Crystal record: Cu2NCl (Pna21)

Cu2NCl was modelled from Zn2NCl (Pna21) by replacing Zn by Cu.

Method
PBEsol: plane-wave DFT (VASP), gave the structure
MACE-MPA-0: machine-learned potential, relaxed for itself

Computing times, on virtual CPUs of a shared server
Method | k-points | One run
PBEsol (VASP) | 5×5×6 | 2.9 min on 4 CPUs
MACE-MPA-0 | n/a | under 1 s on 1 CPU
One run is the wall time to compute the 16-atom cell from scratch, at fixed geometry with those k-points, plus any analysis of its bands, orbitals and charges, which differs between methods.

The density of states is a broadened average over interpolated bands, and can be 20% or more from the value at the Fermi level itself.

Structure
The crystal is orthorhombic (Pna21). Its primitive cell in extended XYZ format, in Å:
16
Lattice="5.557 0 0 0 6.9206 0 0 0 5.9405" pbc="T T T"
N 2.964 0.975 5.477
N 2.593 5.946 2.506
N 5.372 4.435 2.506
N 0.185 2.486 5.477
Cl 2.294 2.613 2.334
Cl 3.263 4.308 5.304
Cl 0.484 6.073 5.304
Cl 5.073 0.848 2.334
Cu 1.945 2.427 4.921
Cu 3.612 4.494 1.951
Cu 0.833 5.887 1.951
Cu 4.724 1.034 4.921
Cu 2.562 6.597 4.234
Cu 2.995 0.323 1.264
Cu 0.216 3.137 1.264
Cu 5.341 3.784 4.234

Properties
Property | PBEsol | MACE-MPA-0
Formation energy (eV/atom) | 0.154 | 0.122
Volume per atom (Å³) | 14.28 | 15.10
Bulk modulus (GPa) | n/a | 60
Density of states within 0.4 eV of E_F (states/eV per atom) | 0.49 | n/a

It has no band gap in PBEsol, and the states at the Fermi level are mainly Cu d and N p.

Stability
At 0 K, MACE-MPA-0 finds no imaginary vibration at the zone centre. In PBEsol it is unstable against its elements.